Relaxed structures: CaGe2O5

In CaGe2O5, one Ca atom in 4 was replaced by Mn or Cd. All runs used one cell of 32 atoms, in which the atoms and the lattice relaxed.

Mn substituting for Ca in CaGe2O5 (Pbam), 1 in 4, spin-polarized, relaxed in HSE06:
32
Lattice="0 0 5.7023 7.3276 -0.0049 0 -0.0056 8.2116 0" pbc="T T T"
O 1.132 0.54 0
Ca 4.668 1.355 0
Mn 1.105 2.751 0
O 4.789 3.646 0
O 2.486 4.539 0
Ca 6.358 5.426 0
Ca 2.649 6.857 0
O 6.19 7.736 0
Ge 7.32 0.012 1.404
Ge 3.655 4.105 1.407
O 6.52 1.688 1.487
O 2.847 2.414 1.48
O 4.433 5.805 1.48
O 0.773 6.516 1.485
O 3.652 0.004 1.668
O 0.049 4.063 1.656
O 1.129 0.605 2.851
Ge 2.84 1.198 2.851
Ge 6.537 2.889 2.851
O 4.809 3.499 2.851
O 2.529 4.715 2.851
Ge 0.814 5.293 2.851
Ge 4.459 7.016 2.851
O 6.174 7.602 2.851
O 3.652 0.004 4.034
O 0.049 4.063 4.046
O 6.52 1.688 4.215
O 2.847 2.414 4.222
O 4.433 5.805 4.222
O 0.773 6.516 4.217
Ge 7.32 0.012 4.298
Ge 3.655 4.105 4.295

Mn substituting for Ca in CaGe2O5 (Pbam), 1 in 4, spin-polarized, relaxed in PBEsol:
32
Lattice="0 0 5.7203 7.3063 -0.0036 0 -0.0041 8.2247 0" pbc="T T T"
O 1.148 0.557 0
Ca 4.638 1.361 0
Mn 1.102 2.753 0
O 4.797 3.647 0
O 2.457 4.552 0
Ca 6.361 5.433 0
Ca 2.656 6.865 0
O 6.152 7.741 0
Ge 7.296 0.016 1.405
Ge 3.647 4.114 1.408
O 6.475 1.693 1.472
O 2.815 2.418 1.463
O 4.442 5.819 1.463
O 0.79 6.525 1.469
O 0.058 4.062 1.648
O 3.639 0.004 1.662
O 1.112 0.628 2.86
Ge 2.836 1.21 2.86
Ge 6.528 2.882 2.86
O 4.785 3.486 2.86
O 2.537 4.747 2.86
Ge 0.808 5.31 2.86
Ge 4.441 7.019 2.86
O 6.168 7.596 2.86
O 3.639 0.004 4.058
O 0.058 4.062 4.072
O 6.475 1.693 4.248
Ge 7.296 0.016 4.316
O 2.815 2.418 4.258
Ge 3.647 4.114 4.312
O 4.442 5.819 4.257
O 0.79 6.525 4.252

Mn substituting for Ca in CaGe2O5 (Pbam), 1 in 4, spin-polarized, relaxed in r2SCAN:
32
Lattice="0 0 5.7074 7.2954 -0.0047 0 -0.0053 8.2306 0" pbc="T T T"
O 1.139 0.543 0
Ca 4.632 1.362 0
Mn 1.079 2.756 0
O 4.78 3.653 0
O 2.463 4.551 0
Ca 6.343 5.441 0
Ca 2.651 6.869 0
O 6.151 7.754 0
Ge 7.288 0.013 1.404
Ge 3.638 4.115 1.407
O 6.486 1.694 1.481
O 2.822 2.42 1.475
O 4.424 5.818 1.476
O 0.778 6.531 1.48
O 3.636 0.004 1.665
O 0.051 4.07 1.652
O 1.122 0.609 2.854
Ge 2.832 1.206 2.854
Ge 6.514 2.891 2.854
O 4.785 3.501 2.854
O 2.522 4.731 2.854
Ge 0.807 5.31 2.854
Ge 4.435 7.028 2.854
O 6.149 7.62 2.854
O 3.636 0.004 4.042
O 0.051 4.07 4.055
O 6.486 1.694 4.227
O 2.822 2.42 4.233
O 4.424 5.818 4.231
O 0.778 6.531 4.227
Ge 7.288 0.013 4.303
Ge 3.638 4.115 4.301

Cd substituting for Ca in CaGe2O5 (Pbam), 1 in 4, relaxed in HSE06:
32
Lattice="0 0 5.7172 7.3506 0.0014 0 0.0015 8.244 0" pbc="T T T"
O 1.136 0.493 0
Ca 4.678 1.366 0
Cd 1.031 2.771 0
O 4.819 3.668 0
O 2.53 4.58 0
Ca 6.362 5.471 0
Ca 2.669 6.884 0
O 6.213 7.78 0
Ge 7.343 0.01 1.411
Ge 3.68 4.124 1.411
O 6.545 1.698 1.499
O 2.912 2.416 1.494
O 4.449 5.832 1.49
O 0.778 6.54 1.492
O 0.016 4.106 1.673
O 3.668 8.242 1.674
O 1.141 0.608 2.859
Ge 2.864 1.198 2.859
Ge 6.547 2.913 2.859
O 4.834 3.537 2.859
O 2.531 4.72 2.859
Ge 0.818 5.321 2.859
Ge 4.48 7.044 2.859
O 6.2 7.64 2.859
O 0.016 4.106 4.044
O 3.668 8.242 4.043
O 6.545 1.698 4.218
O 2.912 2.416 4.223
O 4.449 5.832 4.228
O 0.778 6.54 4.225
Ge 7.343 0.01 4.306
Ge 3.68 4.124 4.306

Cd substituting for Ca in CaGe2O5 (Pbam), 1 in 4, relaxed in PBEsol:
32
Lattice="0 0 5.7354 7.3309 0.0019 0 0.0022 8.2662 0" pbc="T T T"
O 1.155 0.496 0
Ca 4.649 1.374 0
Cd 1.014 2.775 0
O 4.829 3.674 0
O 2.503 4.6 0
Ca 6.36 5.488 0
Ca 2.677 6.899 0
O 6.176 7.797 0
Ge 7.323 0.011 1.412
Ge 3.671 4.135 1.412
O 6.507 1.706 1.484
O 2.891 2.417 1.477
O 4.455 5.852 1.473
O 0.793 6.554 1.476
O 0.014 4.117 1.667
O 3.658 8.263 1.668
O 1.127 0.628 2.868
Ge 2.862 1.209 2.868
Ge 6.537 2.913 2.868
O 4.813 3.533 2.868
O 2.535 4.748 2.868
Ge 0.811 5.344 2.868
Ge 4.462 7.055 2.868
O 6.193 7.646 2.868
O 0.014 4.117 4.068
O 3.658 8.263 4.068
Ge 7.323 0.011 4.323
O 6.507 1.706 4.252
O 2.891 2.417 4.258
Ge 3.671 4.135 4.324
O 4.455 5.852 4.262
O 0.793 6.554 4.259

Cd substituting for Ca in CaGe2O5 (Pbam), 1 in 4, relaxed in r2SCAN:
32
Lattice="0 0 5.7232 7.319 0.0014 0 0.0016 8.2654 0" pbc="T T T"
O 1.145 0.49 0
Ca 4.643 1.372 0
Cd 1.009 2.774 0
O 4.81 3.677 0
O 2.507 4.594 0
Ca 6.348 5.488 0
Ca 2.672 6.898 0
O 6.175 7.801 0
Ge 7.312 0.01 1.411
Ge 3.664 4.134 1.411
O 6.511 1.705 1.493
O 2.89 2.421 1.489
O 4.44 5.847 1.486
O 0.783 6.556 1.488
O 0.014 4.117 1.67
O 3.653 8.263 1.671
O 1.134 0.612 2.862
Ge 2.856 1.205 2.862
Ge 6.524 2.917 2.862
O 4.811 3.542 2.862
O 2.522 4.735 2.862
Ge 0.81 5.339 2.862
Ge 4.456 7.058 2.862
O 6.175 7.659 2.862
O 0.014 4.117 4.053
O 3.653 8.263 4.052
O 6.511 1.705 4.23
O 2.89 2.421 4.234
O 4.44 5.847 4.238
O 0.783 6.556 4.235
Ge 7.312 0.01 4.312
Ge 3.664 4.134 4.312
